Relaxed structures: InGaAl2N4

One point defect at a time was put into InGaAl2N4: N vacancy; Ga vacancy; N interstitial. The perfect cell has 32 atoms. Its lattice was held, and the atoms relaxed.

A neutral N vacancy in InGaAl2N4 (P-42m), 32-atom cell, relaxed in r2SCAN (VASP):
31
Lattice="4.5572 -4.5572 4.5578 -4.5572 4.5572 4.5578 -4.5572 -4.5572 -4.5578" pbc="T T T"
N -3.432 -5.672 -3.342
Al -4.515 -2.411 -2.361
N -3.48 -3.503 -1.245
In -6.589 -2.032 -0.216
In -2.289 -2.263 0.004
Ga -4.572 -0.015 0.117
N -5.672 -3.432 1.215
N -1.087 1.025 1.229
N 1.039 -5.654 1.287
N -1.097 -3.518 1.287
N -3.442 -1.091 1.332
N -5.648 1.116 1.332
Al -2.411 -4.515 2.197
Al 2.257 -4.535 2.266
Al -4.585 -2.273 2.283
Al 0.022 -2.3 2.266
Al -6.83 -0.028 2.283
Al -2.271 0.005 2.324
Al -4.552 2.286 2.324
N -3.503 -3.48 3.313
N 1.041 -3.516 3.33
N -5.633 -1.076 3.324
N -1.065 -1.095 3.294
N -3.436 1.121 3.347
In -2.263 -2.289 4.561
In 2.266 -2.291 4.565
Ga -4.537 0.021 4.559
Ga -0.05 0.006 4.552
Ga -4.551 4.507 4.552
N 1.025 -1.087 5.787
N -1.095 -1.065 7.852

A neutral N vacancy in InGaAl2N4 (P-42m), 32-atom cell, relaxed in PBEsol (Quantum ESPRESSO):
31
Lattice="4.5606 -4.5606 4.5456 -4.5606 4.5606 4.5456 -4.5606 -4.5606 -4.5456" pbc="T T T"
N -3.435 -5.678 -3.341
Al -4.512 -2.408 -2.337
N -3.473 -3.511 -1.231
In -6.615 -2.054 -0.21
In -2.286 -2.271 0.005
Ga -4.57 -0.009 0.092
N -5.678 -3.435 1.205
N -1.089 1.037 1.229
N 1.041 -5.656 1.282
N -1.095 -3.52 1.282
N -3.455 -1.09 1.304
N -5.651 1.105 1.304
Al -2.408 -4.512 2.209
Al 2.262 -4.539 2.26
Al -4.591 -2.273 2.275
Al 0.021 -2.298 2.26
Al -6.834 -0.03 2.275
Al -2.277 0.005 2.313
Al -4.556 2.284 2.313
N -3.511 -3.473 3.314
N 1.045 -3.516 3.324
N -5.637 -1.076 3.321
N -1.069 -1.095 3.292
N -3.442 1.119 3.342
Ga -0.043 0.005 4.543
Ga -4.556 4.517 4.543
In -2.271 -2.286 4.551
In 2.27 -2.291 4.552
Ga -4.543 0.018 4.55
N 1.037 -1.089 5.775
N -1.095 -1.069 7.837

A neutral Ga vacancy in InGaAl2N4 (P-42m), 32-atom cell, spin-polarized, relaxed in r2SCAN (VASP):
{"group": "I-42m", "cell": {"a": 9.114, "c": 9.116}, "sites": [["Al", "16j", 0.0035, 0.253, 0.258], ["Ga", "2b", 0, 0, 0.5], ["Ga", "4c", 0, 0.5, 0], ["In", "8i", 0.2409, 0.2409, 0.0029], ["N", "8i", 0.1223, 0.1223, 0.3682], ["N", "8i", 0.1299, 0.1299, 0.8363], ["N", "16j", 0.1148, 0.3808, 0.1367]]}

A neutral Ga vacancy in InGaAl2N4 (P-42m), 32-atom cell, spin-polarized, relaxed in PBEsol (Quantum ESPRESSO):
{"group": "I-42m", "cell": {"a": 9.121, "c": 9.091}, "sites": [["Al", "16j", 0.003, 0.2529, 0.2577], ["Ga", "2b", 0, 0, 0.5], ["Ga", "4c", 0, 0.5, 0], ["In", "8i", 0.2409, 0.2409, 0.0024], ["N", "8i", 0.122, 0.122, 0.3688], ["N", "8i", 0.1305, 0.1305, 0.8368], ["N", "16j", 0.1148, 0.3805, 0.1357]]}

A neutral N interstitial in InGaAl2N4 (P-42m), 32-atom cell, spin-polarized, relaxed in r2SCAN (VASP):
33
Lattice="4.5572 -4.5572 4.5578 -4.5572 4.5572 4.5578 -4.5572 -4.5572 -4.5578" pbc="T T T"
N -3.499 -5.523 -3.382
N -5.627 -3.483 -3.272
Al -2.32 -4.545 -2.266
Al -4.562 -2.265 -2.259
N -3.489 -3.465 -1.255
Ga -4.53 -4.552 -0.013
Ga -0.016 -4.546 0.014
In -2.315 -2.21 -0.047
In -2.236 -6.813 0.053
Ga -4.681 -0.142 0.208
N -5.567 -3.502 1.228
N -1.134 -3.45 1.225
N 1.066 -5.643 1.253
N -5.669 1.088 1.305
N -3.478 -1.141 1.359
Al -0.147 -2.071 2.104
Al -2.284 -4.544 2.286
Al -4.557 -2.317 2.305
Al -2.307 0.019 2.3
Al -4.529 2.258 2.283
N 1.173 -3.138 2.699
N -1.106 -5.636 3.33
N -3.472 -3.475 3.302
N -5.658 -1.087 3.292
N -1.108 -1.034 3.314
N -3.487 1.071 3.322
N 1.316 -4.015 3.761
Ga -4.571 -4.516 4.507
In -2.278 -2.282 4.556
In -2.308 2.249 4.616
N 1.081 -1.091 5.804
Al -2.211 -0.042 6.797
N -1.004 -1.114 7.829

A neutral N interstitial in InGaAl2N4 (P-42m), 32-atom cell, spin-polarized, relaxed in PBEsol (Quantum ESPRESSO):
33
Lattice="4.5606 -4.5606 4.5456 -4.5606 4.5606 4.5456 -4.5606 -4.5606 -4.5456" pbc="T T T"
N -3.498 -5.533 -3.378
N -5.633 -3.482 -3.279
Al -2.322 -4.549 -2.258
Al -4.566 -2.263 -2.254
N -3.491 -3.464 -1.247
In -2.238 -6.814 0.039
Ga -4.533 -4.556 -0.018
Ga -0.013 -4.546 0.012
In -2.314 -2.213 -0.046
Ga -4.7 -0.15 0.215
N 1.067 -5.64 1.242
N -5.572 -3.506 1.215
N -1.129 -3.453 1.219
N -3.481 -1.148 1.349
N -5.681 1.095 1.295
Al -0.141 -2.077 2.106
Al -2.286 -4.55 2.278
Al -4.563 -2.322 2.3
Al -2.311 0.02 2.285
Al -4.531 2.26 2.272
N 1.203 -3.114 2.735
N -1.114 -5.646 3.326
N -3.472 -3.479 3.3
N -5.653 -1.081 3.288
N -1.114 -1.032 3.311
N -3.489 1.074 3.316
N 1.299 -4.041 3.756
Ga -4.572 -4.522 4.496
In -2.284 -2.279 4.542
In -2.312 2.247 4.605
N 1.083 -1.094 5.775
Al -2.208 -0.043 6.776
N -1.004 -1.115 7.815
